Relaxed structures: Sc2Se2O6ClF

In Sc2Se2O6ClF, every Se atom was replaced by S or Te. Each began in the structure of Sc2Se2O6ClF, and the atoms and the lattice relaxed within its symmetry.

Sc2Se2O6ClF (Pm), relaxed in r2SCAN:
{"group": "Pm", "cell": {"a": 4.927, "b": 6.613, "c": 6.216, "beta": 97.51}, "sites": [["Cl", "1a", 0.47, 0, 0.8768], ["F", "1b", 0.4742, 0.5, 0.1306], ["O", "1a", 0.9197, 0, 0.5333], ["O", "1b", 0.0795, 0.5, 0.4636], ["O", "2c", 0.0444, 0.1821, 0.1788], ["O", "2c", 0.9562, 0.3193, 0.8211], ["Sc", "1a", 0.9665, 0, 0.876], ["Sc", "1b", 0.0878, 0.5, 0.122], ["Se", "1a", 0.1597, 0, 0.3667], ["Se", "1b", 0.8413, 0.5, 0.6312]]}

Sc2Se2O6ClF (Pm), relaxed in PBEsol:
{"group": "Pm", "cell": {"a": 4.914, "b": 6.603, "c": 6.195, "beta": 98.44}, "sites": [["Cl", "1a", 0.4677, 0, 0.8721], ["F", "1b", 0.4758, 0.5, 0.1355], ["O", "1a", 0.9119, 0, 0.5328], ["O", "1b", 0.0867, 0.5, 0.4637], ["O", "2c", 0.0443, 0.1828, 0.1779], ["O", "2c", 0.9561, 0.3186, 0.8217], ["Sc", "1a", 0.966, 0, 0.8771], ["Sc", "1b", 0.0901, 0.5, 0.1216], ["Se", "1a", 0.1583, 0, 0.3711], ["Se", "1b", 0.8428, 0.5, 0.6268]]}

Sc2S2O6ClF (Pm), relaxed in PBEsol:
{"group": "Pm", "cell": {"a": 4.885, "b": 6.523, "c": 6.049, "beta": 95.81}, "sites": [["Cl", "1a", 0.4753, 0, 0.8639], ["F", "1b", 0.4672, 0.5, 0.1309], ["O", "1a", 0.9431, 0, 0.5237], ["O", "1b", 0.047, 0.5, 0.4728], ["O", "2c", 0.0439, 0.1756, 0.1833], ["O", "2c", 0.961, 0.3252, 0.8195], ["S", "1a", 0.1449, 0, 0.3506], ["S", "1b", 0.8547, 0.5, 0.6525], ["Sc", "1a", 0.9734, 0, 0.8711], ["Sc", "1b", 0.0848, 0.5, 0.129]]}

Sc2Te2O6ClF (Pm), relaxed in PBEsol:
{"group": "Pm", "cell": {"a": 4.949, "b": 6.624, "c": 6.374, "beta": 100.11}, "sites": [["Cl", "1a", 0.4639, 0, 0.89], ["F", "1b", 0.4823, 0.5, 0.135], ["O", "1a", 0.895, 0, 0.5447], ["O", "1b", 0.1111, 0.5, 0.4514], ["O", "2c", 0.043, 0.1894, 0.1748], ["O", "2c", 0.9534, 0.3127, 0.8208], ["Sc", "1a", 0.9588, 0, 0.8842], ["Sc", "1b", 0.0936, 0.5, 0.1118], ["Te", "1a", 0.1804, 0, 0.3892], ["Te", "1b", 0.8221, 0.5, 0.6025]]}

Sc2S2O6ClF (Pm), held on the lattice of Sc2Se2O6ClF, relaxed in r2SCAN:
{"group": "Pm", "cell": {"a": 4.927, "b": 6.613, "c": 6.216, "beta": 97.5}, "sites": [["Cl", "1a", 0.4806, 0, 0.8695], ["F", "1b", 0.4574, 0.5, 0.1416], ["O", "1a", 0.9476, 0, 0.5162], ["O", "1b", 0.0452, 0.5, 0.478], ["O", "2c", 0.0391, 0.1737, 0.1813], ["O", "2c", 0.9676, 0.3269, 0.8177], ["S", "1a", 0.139, 0, 0.3455], ["S", "1b", 0.8621, 0.5, 0.6536], ["Sc", "1a", 0.9781, 0, 0.8632], ["Sc", "1b", 0.0765, 0.5, 0.1346]]}

Sc2S2O6ClF (Pm), held on the lattice of Sc2Se2O6ClF, relaxed in PBEsol:
{"group": "Pm", "cell": {"a": 4.914, "b": 6.603, "c": 6.195, "beta": 98.44}, "sites": [["Cl", "1a", 0.4801, 0, 0.8675], ["F", "1b", 0.4572, 0.5, 0.1452], ["O", "1a", 0.9441, 0, 0.5166], ["O", "1b", 0.0475, 0.5, 0.4765], ["O", "2c", 0.0395, 0.1742, 0.1804], ["O", "2c", 0.9676, 0.3263, 0.8182], ["S", "1a", 0.1397, 0, 0.3488], ["S", "1b", 0.8613, 0.5, 0.6502], ["Sc", "1a", 0.9788, 0, 0.8648], ["Sc", "1b", 0.0772, 0.5, 0.1333]]}
